Relaxed structures: BN

Biaxial strain was applied to BN in the (0001) plane. Positive strain is tensile. The atoms and the rest of the lattice relaxed, so that the only stress is the imposed one.

BN (P63/mmc), +3.6% biaxial strain in the (0001) plane, relaxed in rVV10 (doubtful):
{"group": "P6_3/mmc", "cell": {"a": 2.606, "c": 6.726}, "sites": [["B", "2b", 0, 0, 0.25], ["N", "2d", "1/3", "2/3", 0.75]]}

BN (P63/mmc), +3.6% biaxial strain in the (0001) plane, other dimensions held, relaxed in rVV10 (doubtful):
{"group": "P6_3/mmc", "cell": {"a": 2.606, "c": 6.69}, "sites": [["B", "2b", 0, 0, 0.25], ["N", "2d", "1/3", "2/3", 0.75]]}
